Relaxed structures from a DFT study of SnO2 (P42/mnm) with Sb on 2.08% of the Sn sites (5.7×10²⁰ cm⁻³); periodic array of neutral dopants, at the undoped r2SCAN lattice

They can include metastable forms, forms that only their symmetry keeps from distorting, and reference structures, such as a clean host or a free molecule. Many lattices were held, and may come from another functional.

A doped cell (96 O, 1 Sb and 47 Sn atoms), relaxed in r2SCAN on the undoped crystal's lattice:
144
Lattice="-9.5187 9.5187 0 -9.5187 -9.5187 0 9.5187 0 9.6027" pbc="T T T"
O -8.104 -8.104 0
O -10.968 -6.22 0
O -6.229 -6.229 0
Sn -9.518 -4.754 0
Sn -4.759 -4.759 0
O -12.824 -3.306 0
O -8.06 -3.309 0
O -3.289 -3.289 0
O -10.974 -1.455 0
O -6.21 -1.459 0
O -15.739 -1.45 0
O -1.414 -1.414 0
Sn -14.273 0 0
Sn -9.519 0 0
Sn -4.765 0 0
Sb 0 0 0
O -3.299 1.45 0
O -12.827 1.459 0
O -8.063 1.455 0
O -10.977 3.309 0
O -6.213 3.306 0
Sn -9.519 4.754 0
Sn -4.759 4.759 0
O -8.069 6.22 0
O -0.905 0.905 1.543
O -8.613 8.613 1.543
Sn -7.135 -7.135 1.611
O -8.598 -5.697 1.596
O -10.445 -3.84 1.602
O -5.682 -3.837 1.599
Sn -11.898 -2.38 1.599
Sn -7.139 -2.38 1.6
Sn -2.384 -2.384 1.611
O -13.358 -0.927 1.602
O -8.592 -0.926 1.599
O -3.822 -0.921 1.596
O -15.216 0.921 1.596
O -10.445 0.926 1.599
O -5.679 0.927 1.602
Sn -11.899 2.38 1.6
Sn -7.139 2.38 1.599
Sn -2.391 2.391 1.595
O -13.356 3.837 1.599
O -8.592 3.84 1.602
O -3.836 3.836 1.6
O -10.44 5.697 1.596
O -5.682 5.682 1.6
Sn -7.127 7.127 1.595
O -6.215 -6.215 3.207
Sn -9.517 -4.761 3.2
Sn -4.759 -4.759 3.204
O -8.061 -3.308 3.2
O -3.304 -3.304 3.207
O -10.972 -1.454 3.199
O -6.211 -1.457 3.2
O -1.448 -1.448 3.196
Sn -14.279 0.002 3.2
Sn -9.519 0 3.194
Sn -4.758 -0.002 3.2
Sn 0 0 3.216
O -3.283 1.439 3.192
O 1.448 1.448 3.196
O -12.826 1.457 3.2
O -8.065 1.454 3.199
O -10.976 3.308 3.2
O -6.213 3.305 3.198
O -1.439 3.283 3.192
Sn -9.521 4.761 3.2
Sn -4.759 4.759 3.201
O -8.08 6.236 3.192
O -3.305 6.213 3.198
O -6.236 8.08 3.192
Sn -2.38 -7.139 4.801
O -3.833 -5.685 4.805
O -5.685 -3.833 4.805
O -0.926 -3.835 4.803
Sn -11.898 -2.379 4.795
Sn -7.139 -2.38 4.801
Sn -2.379 -2.379 4.808
Sn 2.38 -2.38 4.802
O -8.593 -0.925 4.801
O -3.835 -0.926 4.803
O 0.925 -0.925 4.802
O -10.444 0.925 4.801
O -5.683 0.926 4.8
O -0.925 0.925 4.802
O 3.835 0.926 4.803
Sn -7.14 2.379 4.795
Sn -2.38 2.38 4.802
Sn 2.379 2.379 4.808
O -8.593 3.835 4.8
O -3.833 3.833 4.798
O 0.926 3.835 4.803
O -5.685 5.685 4.798
O -0.926 5.683 4.8
O -3.835 8.593 4.8
O -3.283 -8.08 6.41
O -6.213 -6.213 6.405
O -1.439 -6.236 6.41
Sn -4.759 -4.759 6.401
Sn 0.002 -4.761 6.402
O -8.08 -3.283 6.41
O -3.305 -3.305 6.405
O 1.457 -3.308 6.402
O -1.454 -1.454 6.403
O 3.308 -1.457 6.402
O -10.966 -1.448 6.406
O -6.236 -1.439 6.41
Sn -9.519 0 6.387
Sn -4.761 0.002 6.402
Sn 0 0 6.408
Sn 4.761 -0.002 6.402
O -8.071 1.448 6.406
O -3.308 1.457 6.402
O 1.454 1.454 6.403
O -6.215 3.304 6.395
O -1.457 3.308 6.402
Sn -4.759 4.759 6.399
Sn -0.002 4.761 6.402
O -3.304 6.215 6.395
Sn -2.391 -7.127 8.007
O -3.836 -5.682 8.003
O 0.921 -5.697 8.007
O -5.682 -3.836 8.003
O -0.927 -3.84 8.001
O 3.837 -3.837 8.004
Sn -7.127 -2.391 8.007
Sn -2.38 -2.38 8.004
Sn 2.38 -2.38 8.003
O -3.84 -0.927 8.001
O 0.926 -0.926 8.004
O 5.697 -0.921 8.007
O -5.697 0.921 8.007
O -0.926 0.926 8.004
O 3.84 0.927 8.001
Sn -7.135 2.384 7.992
Sn -2.38 2.38 8.003
Sn 2.38 2.38 8.004
O -3.837 3.837 8.004
O 0.927 3.84 8.001
O -0.921 5.697 8.007
Sn -2.384 7.135 7.992
O -0.905 -8.613 8.06
O -8.613 -0.905 8.06
